Relaxed structures: Nb3Te

In Nb3Te, one Te atom in 16 was replaced by S, Cl or Br. All runs used one cell of 64 atoms, in which the atoms and the lattice relaxed.

S substituting for Te in Nb3Te (Pm-3n), 1 in 16, relaxed in r2SCAN:
{"group": "Pm-3", "cell": {"a": 10.514}, "sites": [["Nb", "12j", 0, 0.2447, 0.1237], ["Nb", "12j", 0, 0.2496, 0.3742], ["Nb", "12k", 0.1246, 0.5, 0.2494], ["Nb", "12k", 0.2497, 0.3749, 0.5], ["S", "1a", 0, 0, 0], ["Te", "1b", 0.5, 0.5, 0.5], ["Te", "3c", 0, 0.5, 0.5], ["Te", "3d", 0, 0, 0.5], ["Te", "8i", 0.25, 0.25, 0.25]]}

S substituting for Te in Nb3Te (Pm-3n), 1 in 16, relaxed in PBEsol:
{"group": "Pm-3", "cell": {"a": 10.424}, "sites": [["Nb", "12j", 0, 0.2445, 0.1236], ["Nb", "12j", 0, 0.2494, 0.3743], ["Nb", "12k", 0.1246, 0.5, 0.2494], ["Nb", "12k", 0.2498, 0.3749, 0.5], ["S", "1a", 0, 0, 0], ["Te", "1b", 0.5, 0.5, 0.5], ["Te", "3c", 0, 0.5, 0.5], ["Te", "3d", 0, 0, 0.5], ["Te", "8i", 0.2499, 0.2499, 0.2499]]}

S substituting for Te in Nb3Te (Pm-3n), 1 in 16, relaxed in HSE06:
{"group": "Pm-3", "cell": {"a": 10.447}, "sites": [["Nb", "12j", 0, 0.2447, 0.1237], ["Nb", "12j", 0, 0.2496, 0.3742], ["Nb", "12k", 0.1246, 0.5, 0.2493], ["Nb", "12k", 0.2497, 0.3749, 0.5], ["S", "1a", 0, 0, 0], ["Te", "1b", 0.5, 0.5, 0.5], ["Te", "3c", 0, 0.5, 0.5], ["Te", "3d", 0, 0, 0.5], ["Te", "8i", 0.25, 0.25, 0.25]]}

Cl substituting for Te in Nb3Te (Pm-3n), 1 in 16, relaxed in r2SCAN:
{"group": "R3", "cell": {"a": 14.892, "c": 18.262}, "sites": [["Cl", "3a", 0, 0, 0.9683], ["Nb", "9b", 0.0002, 0.1252, 0.6256], ["Nb", "9b", 0.0002, 0.8748, 0.3759], ["Nb", "9b", 0.0004, 0.6245, 0.626], ["Nb", "9b", 0.0006, 0.6256, 0.1258], ["Nb", "9b", 0.0013, 0.8734, 0.8733], ["Nb", "9b", 0.0397, 0.2059, 0.9602], ["Nb", "9b", 0.0414, 0.2081, 0.459], ["Nb", "9b", 0.0415, 0.3337, 0.2095], ["Nb", "9b", 0.0415, 0.3334, 0.7085], ["Nb", "9b", 0.042, 0.8334, 0.7091], ["Nb", "9b", 0.0426, 0.834, 0.2096], ["Nb", "9b", 0.1237, 0.0002, 0.1253], ["Nb", "9b", 0.166, 0.7093, 0.7107], ["Nb", "9b", 0.1662, 0.458, 0.4591], ["Nb", "9b", 0.1664, 0.458, 0.9596], ["Nb", "9b", "1/6", 0.7085, 0.2094], ["Te", "3a", 0, 0, 0.251], ["Te", "3a", 0, 0, 0.5008], ["Te", "3a", 0, 0, 0.7489], ["Te", "9b", 0.0003, 0.5008, 0.2503], ["Te", "9b", 0.0005, 0.4998, 0.7509], ["Te", "9b", 0.1663, 0.8327, 0.3345], ["Te", "9b", 0.1667, 0.335, 0.8346]]}

Cl substituting for Te in Nb3Te (Pm-3n), 1 in 16, relaxed in PBEsol:
64
Lattice="10.443 -0.0039 0.0039 -0.0039 10.443 -0.0039 0.0039 -0.0039 10.4429" pbc="T T T"
Nb 2.627 1.288 0.013
Nb 7.806 1.304 0.002
Nb 2.607 3.904 0.011
Nb 7.832 3.913 0.009
Te 0.002 5.222 0.017
Te 5.219 5.209 0.009
Nb 2.618 6.524 0.007
Nb 7.829 6.525 0.003
Nb 2.595 9.14 0.012
Nb 7.863 9.127 -0.001
Te 5.213 10.424 0.009
Nb 5.218 2.603 1.317
Nb 10.436 2.569 1.319
Nb 0.006 7.84 1.302
Nb 5.227 7.824 1.313
Te 2.607 2.599 2.619
Te 7.823 2.603 2.617
Nb 1.307 5.208 2.617
Nb 3.919 5.212 2.618
Nb 6.527 5.216 2.618
Nb 9.137 5.206 2.621
Te 2.61 7.825 2.617
Te 7.836 7.822 2.613
Nb 1.296 10.429 2.602
Nb 3.912 10.435 2.624
Nb 6.531 10.43 2.613
Nb 9.147 10.428 2.633
Nb 5.223 2.6 3.926
Nb 10.44 2.602 3.92
Nb 0 7.817 3.918
Nb 5.223 7.823 3.925
Nb 2.615 1.298 5.235
Nb 7.835 1.297 5.228
Nb 2.612 3.908 5.225
Nb 7.835 3.907 5.226
Te 0.003 5.216 5.232
Te 5.224 5.211 5.23
Nb 2.612 6.516 5.229
Nb 7.835 6.515 5.229
Nb 2.611 9.128 5.233
Nb 7.832 9.124 5.224
Te 0.011 10.433 5.219
Te 5.226 10.432 5.225
Nb 0.003 2.603 6.528
Nb 5.22 2.6 6.534
Nb 0.005 7.829 6.537
Nb 5.219 7.823 6.533
Nb 3.914 -0.005 7.839
Nb 9.135 -0.003 7.817
Te 2.611 2.612 7.838
Te 7.819 2.616 7.825
Nb 1.311 5.217 7.838
Nb 3.92 5.212 7.842
Nb 6.528 5.215 7.841
Nb 9.138 5.214 7.841
Te 2.613 7.828 7.842
Te 7.832 7.824 7.829
Nb 6.522 10.432 7.838
Nb 1.312 -0.001 7.873
Nb 5.222 2.6 9.144
Nb 10.438 2.625 9.141
Nb 5.229 7.82 9.143
Nb 0.007 7.808 9.153
Cl 10.158 0.278 10.164

Cl substituting for Te in Nb3Te (Pm-3n), 1 in 16, relaxed in HSE06:
{"group": "R3", "cell": {"a": 14.803, "c": 18.16}, "sites": [["Cl", "3a", 0, 0, 0.9661], ["Nb", "9b", 0.0004, 0.8748, 0.3757], ["Nb", "9b", 0.0004, 0.1254, 0.6252], ["Nb", "9b", 0.0004, 0.6244, 0.6258], ["Nb", "9b", 0.0007, 0.6258, 0.1255], ["Nb", "9b", 0.0014, 0.8734, 0.8724], ["Nb", "9b", 0.0392, 0.2048, 0.9603], ["Nb", "9b", 0.0413, 0.2079, 0.4588], ["Nb", "9b", 0.0415, 0.3337, 0.2093], ["Nb", "9b", 0.0416, 0.3336, 0.708], ["Nb", "9b", 0.0421, 0.8335, 0.7088], ["Nb", "9b", 0.0429, 0.8343, 0.2094], ["Nb", "9b", 0.1234, 0.0002, 0.1249], ["Nb", "9b", 0.1653, 0.7097, 0.711], ["Nb", "9b", 0.1661, 0.4579, 0.4589], ["Nb", "9b", 0.1663, 0.4579, 0.9595], ["Nb", "9b", 0.1666, 0.7086, 0.2092], ["Te", "3a", 0, 0, 0.2508], ["Te", "3a", 0, 0, 0.5003], ["Te", "3a", 0, 0, 0.7483], ["Te", "9b", 0.0001, 0.5008, 0.25], ["Te", "9b", 0.0007, 0.4999, 0.7507], ["Te", "9b", 0.1663, 0.8326, 0.3343], ["Te", "9b", 0.1664, 0.3351, 0.8347]]}

Br substituting for Te in Nb3Te (Pm-3n), 1 in 16, relaxed in r2SCAN:
{"group": "Pm-3", "cell": {"a": 10.537}, "sites": [["Br", "1a", 0, 0, 0], ["Nb", "12j", 0, 0.2497, 0.3748], ["Nb", "12j", 0, 0.251, 0.1251], ["Nb", "12k", 0.125, 0.5, 0.2501], ["Nb", "12k", 0.2499, 0.375, 0.5], ["Te", "1b", 0.5, 0.5, 0.5], ["Te", "3c", 0, 0.5, 0.5], ["Te", "3d", 0, 0, 0.5], ["Te", "8i", 0.2504, 0.2504, 0.2504]]}

Br substituting for Te in Nb3Te (Pm-3n), 1 in 16, relaxed in PBEsol:
{"group": "Pm-3", "cell": {"a": 10.447}, "sites": [["Br", "1a", 0, 0, 0], ["Nb", "12j", 0, 0.2499, 0.3749], ["Nb", "12j", 0, 0.2502, 0.125], ["Nb", "12k", 0.125, 0.5, 0.25], ["Nb", "12k", 0.2499, 0.375, 0.5], ["Te", "1b", 0.5, 0.5, 0.5], ["Te", "3c", 0, 0.5, 0.5], ["Te", "3d", 0, 0, 0.5], ["Te", "8i", 0.2503, 0.2503, 0.2503]]}

Br substituting for Te in Nb3Te (Pm-3n), 1 in 16, relaxed in HSE06:
{"group": "Pm-3", "cell": {"a": 10.474}, "sites": [["Br", "1a", 0, 0, 0], ["Nb", "12j", 0, 0.2497, 0.3748], ["Nb", "12j", 0, 0.251, 0.1252], ["Nb", "12k", 0.1249, 0.5, 0.2501], ["Nb", "12k", 0.2498, 0.375, 0.5], ["Te", "1b", 0.5, 0.5, 0.5], ["Te", "3c", 0, 0.5, 0.5], ["Te", "3d", 0, 0, 0.5], ["Te", "8i", 0.2504, 0.2504, 0.2504]]}
